Computed properties of Ba2MoVO6 (P4/mmm)

This crystal was built from Sr2TiVO6 (P4/mmm; itself made from SrTiO3 by substitution) by replacing Sr by Ba, then replacing Ti by Hf, then replacing Hf by Mo.

How was it computed?
Structure relaxed by PBE in the program GPAW. Also run on that structure: the hybrid HSE06 (VASP). Relaxed separately: the machine-learned potential MACE-MPA-0.

Computing times, on virtual CPUs of a shared server
Method | k-points | One run
PBE (GPAW) | 5×5×8 | 2.5 min on 8 CPUs
r2SCAN (VASP) | 5×5×8 | not given
HSE06 (VASP) | 3×3×4 | not given
MACE-MPA-0 | n/a | under 1 s on 1 CPU
One run is the wall time to compute the 10-atom cell from scratch, at fixed geometry with those k-points, plus any analysis of its bands, orbitals and charges, which differs between methods.

A machine-learned potential finds that this structure, once disturbed, distorts and gains at least 6 meV per atom. The density of states is a broadened average over interpolated bands, and can be 20% or more from the value at the Fermi level itself. The spins were started parallel, and another order may lie lower.

Where are the atoms?
data_Ba2MoVO6
_symmetry_space_group_name_H-M 'P4/mmm'
_symmetry_Int_Tables_number 123
_cell_length_a 5.705
_cell_length_b 5.705
_cell_length_c 4.01
_cell_angle_alpha 90
_cell_angle_beta 90
_cell_angle_gamma 90
loop_
_atom_site_label
_atom_site_fract_x
_atom_site_fract_y
_atom_site_fract_z
O1 0 0 0
O2 0.2514 0.2514 0.5
O3 0.5 0.5 0
Mo1 0.5 0.5 0.5
V1 0 0 0.5
Ba1 0 0.5 0

What does the calculation predict?
Property | Method and value
Formation energy (eV/atom) | PBE gives −2.504
Spin moment per atom (μB) | PBE gives 0.08, HSE06 gives 0.19
Volume per atom (Å³) | PBE gives 13.05, MACE-MPA-0 gives 13.72
Density of states at E_F (states/eV per atom) | PBE gives 0.39

It has no band gap in PBE, and the states at the Fermi level are mainly V d and Mo d. With 7×7×10 k-points in place of 5×5×8, PBE gives a spin moment per atom of 0.05 μB.

What is known of its stability?
At 0 K, MACE-MPA-0 finds it unstable, with imaginary vibration at the zone centre (down to 216i cm⁻¹).